Relaxed structures: W2SSeTe2

In W2SSeTe2, every W atom was replaced by Mo, Sn or Re. Each began in the structure of W2SSeTe2, and the atoms and the lattice relaxed within its symmetry.

Mo2SSeTe2 (P3m1), relaxed in r2SCAN+rVV10 (VASP):
{"group": "P3m1", "cell": {"a": 3.39, "c": 13.514}, "sites": [["Mo", "1a", 0, 0, 0.7688], ["Mo", "1c", "2/3", "1/3", 0.2269], ["S", "1a", 0, 0, 0.119], ["Se", "1c", "2/3", "1/3", 0.8886], ["Te", "1a", 0, 0, 0.3659], ["Te", "1c", "2/3", "1/3", 0.6307]]}

Mo2SSeTe2 (P3m1), relaxed in rev-vdW-DF2 (VASP):
{"group": "P3m1", "cell": {"a": 3.383, "c": 13.394}, "sites": [["Mo", "1a", 0, 0, 0.7679], ["Mo", "1c", "2/3", "1/3", 0.2276], ["S", "1a", 0, 0, 0.118], ["Se", "1c", "2/3", "1/3", 0.8901], ["Te", "1a", 0, 0, 0.3693], ["Te", "1c", "2/3", "1/3", 0.6272]]}

Sn2SSeTe2 (P3m1), unstable to distortion according to a learned potential, relaxed in r2SCAN+rVV10 (VASP):
{"group": "P3m1", "cell": {"a": 3.924, "c": 12.687}, "sites": [["S", "1a", 0, 0, 0.1195], ["Se", "1c", "2/3", "1/3", 0.8882], ["Sn", "1a", 0, 0, 0.7668], ["Sn", "1c", "2/3", "1/3", 0.2283], ["Te", "1a", 0, 0, 0.4167], ["Te", "1c", "2/3", "1/3", 0.5804]]}

Sn2SSeTe2 (P3m1), unstable to distortion according to a learned potential, relaxed in rev-vdW-DF2 (VASP):
{"group": "P3m1", "cell": {"a": 3.935, "c": 12.755}, "sites": [["S", "1a", 0, 0, 0.1149], ["Se", "1c", "2/3", "1/3", 0.8929], ["Sn", "1a", 0, 0, 0.7704], ["Sn", "1c", "2/3", "1/3", 0.2247], ["Te", "1a", 0, 0, 0.4168], ["Te", "1c", "2/3", "1/3", 0.5803]]}

Re2SSeTe2 (P3m1), unstable to distortion according to a learned potential, relaxed in r2SCAN+rVV10 (VASP):
{"group": "P3m1", "cell": {"a": 3.341, "c": 13.548}, "sites": [["Re", "1a", 0, 0, 0.773], ["Re", "1c", "2/3", "1/3", 0.2215], ["S", "1a", 0, 0, 0.1196], ["Se", "1c", "2/3", "1/3", 0.8892], ["Te", "1a", 0, 0, 0.3675], ["Te", "1c", "2/3", "1/3", 0.6293]]}

Re2SSeTe2 (P3m1), unstable to distortion according to a learned potential, relaxed in rev-vdW-DF2 (VASP):
{"group": "P3m1", "cell": {"a": 3.308, "c": 13.619}, "sites": [["Re", "1a", 0, 0, 0.7733], ["Re", "1c", "2/3", "1/3", 0.2208], ["S", "1a", 0, 0, 0.1172], ["Se", "1c", "2/3", "1/3", 0.892], ["Te", "1a", 0, 0, 0.3707], ["Te", "1c", "2/3", "1/3", 0.6259]]}

Re2SSeTe2 (P3m1), held on the lattice of W2SSeTe2, relaxed in r2SCAN+rVV10 (VASP):
{"group": "P3m1", "cell": {"a": 3.386, "c": 13.568}, "sites": [["Re", "1a", 0, 0, 0.7711], ["Re", "1c", "2/3", "1/3", 0.2237], ["S", "1a", 0, 0, 0.1234], ["Se", "1c", "2/3", "1/3", 0.8856], ["Te", "1a", 0, 0, 0.3655], ["Te", "1c", "2/3", "1/3", 0.6307]]}

Re2SSeTe2 (P3m1), held on the lattice of W2SSeTe2, relaxed in rev-vdW-DF2 (VASP):
{"group": "P3m1", "cell": {"a": 3.382, "c": 13.454}, "sites": [["Re", "1a", 0, 0, 0.7711], ["Re", "1c", "2/3", "1/3", 0.2231], ["S", "1a", 0, 0, 0.1208], ["Se", "1c", "2/3", "1/3", 0.8884], ["Te", "1a", 0, 0, 0.3701], ["Te", "1c", "2/3", "1/3", 0.6264]]}
